Crystal record: Zr2TiCo6Ge3 (Immm)

This crystal was built from TiCo2Ge (Fm-3m) by replacing 66.7% of the Ti by Zr in an ordered pattern.

r2SCAN: meta-GGA DFT, gave the structure
PBEsol: plane-wave DFT, relaxed for itself
PET-OMat-S: machine-learned potential, relaxed for itself

Computing times, on virtual CPUs of a shared AMD EPYC server
Method | k-points | One run
r2SCAN | 8×8×8 | 3.2 min on 2 CPUs
PBEsol | 8×8×8 | 2 min on 2 CPUs
PET-OMat-S | n/a | under 1 s on 1 CPU
PBEsol+DMFT (w2dynamics) | 8×8×8 | not given
One run is the wall time to compute the 12-atom cell from scratch, at fixed geometry with those k-points, plus any analysis of its bands, orbitals and charges, which differs between methods. DMFT's k-points and times are for primitive cells, which can have fewer atoms, and one run covers its bands and all the iterations of its loop.

r2SCAN tends to overstate a metal's moments. Bulk Zr2TiCo6Ge3 was computed with parallel spins. At its relaxed geometry under PBEsol, one antiparallel start ends about 25 meV per magnetic atom higher, and no other order was tried. The k-mesh alone can make changes of about 3% in the density of states, so its trend here is hardly resolved.

Formation energy (eV/atom): r2SCAN gives −0.463, PBEsol gives −0.497, PET-OMat-S gives −0.447
Spin moment per atom (μB): r2SCAN gives 0.50, PBEsol gives 0.50
Volume per atom (Å³): r2SCAN gives 13.25, PBEsol gives 12.95, PET-OMat-S gives 13.46
Bulk modulus (GPa): PBEsol gives 194, PET-OMat-S gives 167

It has no band gap in r2SCAN. Dynamical mean-field theory (PBEsol+DMFT in w2dynamics; U = 7.3 eV and J = 0.88 eV on Co d; U = 3.7 eV and J = 0.57 eV on Ti d) describes the paramagnet at 600 K. Such results depend on U and J. The paramagnet is a metal whose quasiparticles are damped, so its mass enhancement is rough. It has a mass enhancement of 2.0 and no large unscreened d moment.

At 0 K, r2SCAN finds no imaginary vibration at the zone centre. Its r2SCAN energy of mixing from TiCo2Ge and ZrCo2Ge in the Fm-3m structure is +8 meV/atom.

The crystal is orthorhombic (Immm). Its primitive cell in extended XYZ format, in Å:
12
Lattice="-2.1037 2.975 -2.1037 4.2236 0 -4.2236 -4.224 -5.9621 -0.0004" pbc="T T T"
Ti 0 0 0
Zr -2.112 -2.987 -2.112
Zr 0.008 0 -4.215
Co 2.171 1.488 -4.275
Co -4.285 -1.543 -2.105
Co 0.001 -1.444 -2.043
Co -0.051 1.488 -2.053
Co -2.105 -1.543 -4.285
Co 2.181 -1.444 -4.222
Ge 2.112 0 -2.112
Ge -0.006 -2.995 -4.23
Ge -2.098 0.008 -2.098